Relaxed structures: LaGaO3

The amount of P in LaGaO3 was varied, by putting it in place of one O atom in cells of 40 and 10 atoms. In each cell the atoms and the lattice relaxed.

P substituting for O in LaGaO3 (R-3c), 4.17% P, spin-polarized, relaxed in r2SCAN:
40
Lattice="-5.5688 3.2479 -4.4592 5.5688 3.2479 -4.4592 0 -6.5741 -4.5141" pbc="T T T"
Ga -2.771 -1.686 -11.191
O -1.19 -2.006 -10.041
O 2.47 -0.101 -10.004
La 0.041 0.04 -10.019
O -1.153 2.158 -9.951
Ga 0.048 -3.109 -8.955
Ga 5.531 -3.308 -8.95
Ga -2.769 1.555 -8.944
O 3.954 -3.902 -7.975
O -1.562 0.352 -7.898
O 1.182 1.11 -7.898
La -0.045 3.308 -7.902
O -1.562 -3.718 -7.791
O -5.383 -1.683 -7.845
La -2.818 -1.683 -7.845
O 0.468 -1.683 -7.845
La 2.876 -1.683 -7.845
O 1.203 5.425 -7.78
O 3.954 0.537 -7.715
O -2.486 3.188 -7.741
Ga -2.769 -4.92 -6.746
Ga 0.048 -0.257 -6.735
Ga 5.531 -0.058 -6.74
O -1.153 -5.523 -5.739
La 0.041 -3.406 -5.67
O 2.47 -3.264 -5.686
O -4.006 -0.633 -5.693
O 1.701 -0.629 -5.678
O -1.19 -1.359 -5.648
La -3.111 1.604 -5.588
P -0.379 1.604 -5.588
La 2.72 1.604 -5.588
O 5.328 1.604 -5.588
O -4.006 3.841 -5.483
O 1.701 3.838 -5.497
Ga -2.771 -1.679 -4.499
O 1.203 -2.216 -3.396
O -2.486 0.021 -3.435
La -0.045 -0.099 -3.274
O 1.182 2.098 -3.278

P substituting for O in LaGaO3 (R-3c), 4.17% P, spin-polarized, relaxed in PBEsol:
40
Lattice="-5.5543 3.2412 -4.4323 5.5543 3.2412 -4.4323 0 -6.5609 -4.4871" pbc="T T T"
Ga -2.764 -1.688 -11.125
O -1.159 -1.977 -10.002
O 2.461 -0.116 -9.921
La 0.053 0.057 -9.942
O -1.125 2.155 -9.856
Ga 5.512 -3.306 -8.898
Ga 0.051 -3.097 -8.91
Ga -2.76 1.552 -8.884
O 3.91 -3.901 -7.965
O 1.151 1.141 -7.854
O -1.568 -3.683 -7.751
O -5.396 -1.679 -7.798
La -2.828 -1.679 -7.798
O 0.5 -1.679 -7.798
La 2.882 -1.679 -7.798
O -1.568 0.324 -7.845
La -0.058 3.312 -7.833
O -2.479 3.161 -7.666
O 1.184 5.412 -7.715
O 3.91 0.542 -7.63
Ga -2.76 -4.911 -6.711
Ga 0.051 -0.262 -6.685
Ga 5.512 -0.053 -6.697
O -1.125 -5.514 -5.739
La 0.053 -3.416 -5.653
O 2.461 -3.243 -5.674
O -3.969 -0.642 -5.696
O 1.722 -0.605 -5.65
O -1.159 -1.382 -5.593
La -3.118 1.601 -5.554
P -0.396 1.601 -5.554
La 2.708 1.601 -5.554
O 5.326 1.601 -5.554
O 1.722 3.807 -5.458
O -3.969 3.844 -5.412
Ga -2.764 -1.671 -4.47
O 1.184 -2.21 -3.393
O -2.479 0.041 -3.442
La -0.058 -0.11 -3.275
O 1.151 2.061 -3.254

P substituting for O in LaGaO3 (R-3c), 4.17% P, spin-polarized, relaxed in HSE06:
40
Lattice="-5.565 3.2458 -4.4518 5.565 3.2458 -4.4518 0 -6.5691 -4.5059" pbc="T T T"
Ga -2.767 -1.683 -11.172
O -1.192 -1.991 -10.012
O 2.442 -0.097 -9.993
La 0.039 0.045 -9.992
O -1.148 2.14 -9.943
Ga 5.526 -3.305 -8.928
Ga 0.049 -3.099 -8.945
Ga -2.77 1.553 -8.929
O 3.95 -3.873 -7.946
O -1.557 0.345 -7.893
O 1.179 1.126 -7.877
La -0.046 3.293 -7.908
O -1.557 -3.707 -7.769
O -5.344 -1.681 -7.831
La -2.807 -1.681 -7.831
O 0.485 -1.681 -7.831
La 2.874 -1.681 -7.831
O 1.203 5.39 -7.787
O 3.95 0.511 -7.716
O -2.458 3.196 -7.735
Ga -2.77 -4.915 -6.734
Ga 0.049 -0.263 -6.718
Ga 5.526 -0.057 -6.734
O -1.148 -5.502 -5.72
La 0.039 -3.407 -5.671
O 2.442 -3.265 -5.669
O -1.192 -1.371 -5.651
O -4.005 -0.613 -5.672
O 1.708 -0.618 -5.669
La -3.122 1.604 -5.578
P -0.394 1.604 -5.578
La 2.707 1.604 -5.578
O 5.294 1.604 -5.578
O -4.005 3.82 -5.485
O 1.708 3.825 -5.488
Ga -2.767 -1.679 -4.49
O 1.203 -2.183 -3.369
O -2.458 0.011 -3.422
O 1.179 2.081 -3.28
La -0.046 -0.086 -3.249

P substituting for O in LaGaO3 (R-3c), 16.7% P, spin-polarized, relaxed in r2SCAN:
10
Lattice="2.9535 1.6269 4.3945 -2.9535 1.6269 4.3945 0 -3.997 4.662" pbc="T T T"
La -0.485 -0.186 3.363
Ga -0.107 -3.524 4.549
O 1.51 1.567 5.521
O -1.443 -0.312 5.599
O 0.581 -2.184 5.694
Ga -0.107 -0.845 6.838
O 1.769 -0.892 7.695
P -0.536 1.441 7.757
O -1.185 -1.849 8.087
La 0.001 -0.557 10.088

P substituting for O in LaGaO3 (R-3c), 16.7% P, spin-polarized, relaxed in PBEsol:
10
Lattice="2.9293 1.6337 4.3721 -2.9293 1.6337 4.3721 0 -3.9282 4.6065" pbc="T T T"
La -0.462 -0.165 3.338
Ga -0.102 -3.491 4.509
O -1.462 -0.24 5.535
O 1.468 1.543 5.512
O 0.572 -2.129 5.641
Ga -0.102 -0.768 6.773
O 1.762 -0.834 7.629
P -0.505 1.469 7.71
O -1.167 -1.791 8.025
La -0.002 -0.496 10.013

P substituting for O in LaGaO3 (R-3c), 16.7% P, spin-polarized, relaxed in HSE06:
10
Lattice="2.9598 1.6267 4.3905 -2.9598 1.6267 4.3905 0 -4.0263 4.6687" pbc="T T T"
La -0.524 -0.193 3.362
Ga -0.111 -3.523 4.554
O 1.525 1.608 5.523
O -1.435 -0.367 5.592
O 0.607 -2.206 5.697
Ga -0.111 -0.89 6.839
O 1.787 -0.905 7.68
P -0.566 1.433 7.753
O -1.173 -1.881 8.104
La 0 -0.58 10.087
